Monoclinic Eu3Ga2As4 from first principles

The starting structure is Materials Project mp-1105637.

Method
VASP relaxed the atoms and the lattice in PBE+U, with PBE PAW potentials (Ga_d, As, Eu), a 520 eV cutoff, Gaussian smearing of 0.1 eV, U = 6 eV on Eu f and 3×3×4 k-points along the computed cell's own vectors. The spins are collinear and spin–orbit coupling is left out, so no moment has an orbital part. An atom's moment is the part within a sphere round it, so the atoms' moments needn't add up to the cell's. In a test, a search of spin orders like the one below ended with antiparallel spins for three in four known antiferromagnets, and with parallel ones for seven in eight ferromagnets.

Computing times, on virtual CPUs of a shared Intel Xeon server
Method | k-points | Work | Runs | Total CPU time
PBE+U (VASP) | 3×3×4 | 1 cell of 18 atoms, relaxed | 7 | 45 h
A total includes any relaxation, mostly from another method's geometry, and further runs for band edges, spin states, other properties or references, whose cells and meshes can differ.

The PBE+U formation energy is against the pure elements, each relaxed by the same method, and has no fitted corrections. In a test on known compounds, such values lay typically 0.05 eV per atom from measured enthalpies, and over 0.18 in one case of ten. It doesn't show whether the crystal is stable against other compounds.

Structure
The crystal is monoclinic (C2/c). Its 18-atom cell in fractional coordinates:
a, b, c = 8.577, 8.577, 6.822 Å; α, β, γ = 90.76°, 90.76°, 75.84°
Ga 0.4177 0.1749 0.4147
Ga 0.8251 0.5823 0.0853
Ga 0.5823 0.8251 0.5853
Ga 0.1749 0.4177 0.9147
As 0.2888 0.9414 0.477
As 0.0586 0.7112 0.023
As 0.7112 0.0586 0.523
As 0.9414 0.2888 0.977
As 0.4326 0.2581 0.0673
As 0.7419 0.5674 0.4327
As 0.5674 0.7419 0.9327
As 0.2581 0.4326 0.5673
Eu 0.2493 0.9977 0.9692
Eu 0.0023 0.7507 0.5308
Eu 0.7507 0.0023 0.0308
Eu 0.9977 0.2493 0.4692
Eu 0.3997 0.6003 0.25
Eu 0.6003 0.3997 0.75

Spin moments in μB, in the same order of atoms:
PBE+U: −0.01 −0.01 −0.01 −0.01 −0.04 −0.04 −0.04 −0.04 −0.04 −0.04 −0.04 −0.04 6.74 6.74 6.74 6.74 6.73 6.73

Results
Net spin moment of the 18-atom cell: PBE+U gives 42.00 μB
Formation energy: PBE+U gives −0.867 eV/atom
Volume: PBE+U gives 27.03 Å³ per atom

In PBE+U the state given has parallel spins, and a gap at the computed k-points. Its spins started with sizes of 7 μB on Eu. The crystal was first relaxed from a start with parallel spins, and two other patterns of signs were then tried at that geometry. The first state is the one given. The nearest other had antiparallel spins that don't cancel, with a net moment of 28.00 μB for this cell, and lay 1 meV per atom of Eu above it. So small a difference leaves the true order open. The relaxation kept the symmetry of the atoms and their starting spins. Any distortions of under 0.02 Å were then averaged out.